Relaxed structures: RhPt2Al2

In RhPt2Al2, a fraction x of the Rh atoms was replaced by Ir. Every composition used one cell of 10 atoms with 2 of these sites, and the atoms and the lattice relaxed.

RhPt2Al2 (C2/m), relaxed in r2SCAN (our DFT code):
{"group": "C2/m", "cell": {"a": 7.114, "b": 4.105, "c": 5.148, "beta": 90.02}, "sites": [["Al", "4i", 0.1667, 0.5, 0.1764], ["Pt", "4i", 0.1665, 0.5, 0.6656], ["Rh", "2a", 0, 0, 0]]}

RhPt2Al2 (C2/m), relaxed in PBEsol (our DFT code):
{"group": "C2/m", "cell": {"a": 7.093, "b": 4.093, "c": 5.137, "beta": 90.02}, "sites": [["Al", "4i", 0.1667, 0.5, 0.1762], ["Pt", "4i", 0.1665, 0.5, 0.6648], ["Rh", "2a", 0, 0, 0]]}

RhPt2Al2 (C2/m), relaxed in AM05 (VASP):
{"group": "C2/m", "cell": {"a": 7.089, "b": 4.09, "c": 5.127, "beta": 90.02}, "sites": [["Al", "4i", 0.1667, 0.5, 0.1754], ["Pt", "4i", 0.1665, 0.5, 0.6644], ["Rh", "2a", 0, 0, 0]]}

RhPt2Al2 (C2/m), relaxed in TM (VASP):
{"group": "C2/m", "cell": {"a": 7.095, "b": 4.094, "c": 5.126, "beta": 90.02}, "sites": [["Al", "4i", 0.1667, 0.5, 0.1742], ["Pt", "4i", 0.1665, 0.5, 0.6638], ["Rh", "2a", 0, 0, 0]]}

RhPt2Al2 (C2/m), relaxed in HSE06 (our DFT code):
{"group": "C2/m", "cell": {"a": 7.097, "b": 4.093, "c": 5.142, "beta": 90.05}, "sites": [["Al", "4i", 0.1668, 0.5, 0.1773], ["Pt", "4i", 0.1664, 0.5, 0.6661], ["Rh", "2a", 0, 0, 0]]}

IrRhPt4Al4 (C2/m), relaxed in PBEsol (our DFT code):
{"group": "C2/m", "cell": {"a": 12.501, "b": 4.097, "c": 7.094, "beta": 124.56}, "sites": [["Al", "4i", 0.0886, 0, 0.4226], ["Al", "4i", 0.0886, 0.5, 0.9213], ["Ir", "2a", 0, 0, 0], ["Pt", "4i", 0.1675, 0, 0.8345], ["Pt", "4i", 0.1683, 0.5, 0.3345], ["Rh", "2d", 0, 0.5, 0.5]]}

IrRhPt4Al4 (C2/m), relaxed in AM05 (VASP):
{"group": "C2/m", "cell": {"a": 12.483, "b": 4.094, "c": 7.089, "beta": 124.6}, "sites": [["Al", "4i", 0.0882, 0.5, 0.9209], ["Al", "4i", 0.0882, 0, 0.4222], ["Ir", "2a", 0, 0, 0], ["Pt", "4i", 0.1677, 0, 0.8347], ["Pt", "4i", 0.1685, 0.5, 0.3347], ["Rh", "2d", 0, 0.5, 0.5]]}

IrRhPt4Al4 (C2/m), relaxed in TM (VASP):
{"group": "C2/m", "cell": {"a": 12.479, "b": 4.096, "c": 7.093, "beta": 124.63}, "sites": [["Al", "4i", 0.0875, 0.5, 0.9203], ["Al", "4i", 0.0875, 0, 0.4213], ["Ir", "2a", 0, 0, 0], ["Pt", "4i", 0.168, 0, 0.8351], ["Pt", "4i", 0.1688, 0.5, 0.335], ["Rh", "2d", 0, 0.5, 0.5]]}

IrRhPt4Al4 (C2/m), relaxed in HSE06 (our DFT code):
{"group": "C2/m", "cell": {"a": 12.504, "b": 4.097, "c": 7.098, "beta": 124.56}, "sites": [["Al", "4i", 0.0891, 0.5, 0.9218], ["Al", "4i", 0.0891, 0, 0.4229], ["Ir", "2a", 0, 0, 0], ["Pt", "4i", 0.1668, 0, 0.8338], ["Pt", "4i", 0.1678, 0.5, 0.3339], ["Rh", "2d", 0, 0.5, 0.5]]}

IrPt2Al2 (C2/m), relaxed in r2SCAN (our DFT code):
{"group": "C2/m", "cell": {"a": 7.113, "b": 4.109, "c": 5.17, "beta": 90.01}, "sites": [["Al", "4i", 0.1666, 0.5, 0.822], ["Ir", "2a", 0, 0, 0], ["Pt", "4i", 0.1667, 0.5, 0.3362]]}

IrPt2Al2 (C2/m), relaxed in PBEsol (our DFT code):
{"group": "C2/m", "cell": {"a": 7.097, "b": 4.099, "c": 5.157, "beta": 90.01}, "sites": [["Al", "4i", 0.1666, 0.5, 0.8218], ["Ir", "2a", 0, 0, 0], ["Pt", "4i", 0.1667, 0.5, 0.3366]]}

IrPt2Al2 (C2/m), relaxed in AM05 (VASP):
{"group": "C2/m", "cell": {"a": 7.092, "b": 4.096, "c": 5.147, "beta": 90.01}, "sites": [["Al", "4i", 0.1666, 0.5, 0.8227], ["Ir", "2a", 0, 0, 0], ["Pt", "4i", 0.1667, 0.5, 0.337]]}

IrPt2Al2 (C2/m), relaxed in HSE06 (our DFT code):
{"group": "C2/m", "cell": {"a": 7.099, "b": 4.1, "c": 5.156, "beta": 90.01}, "sites": [["Al", "4i", 0.1666, 0.5, 0.821], ["Ir", "2a", 0, 0, 0], ["Pt", "4i", 0.1666, 0.5, 0.3354]]}
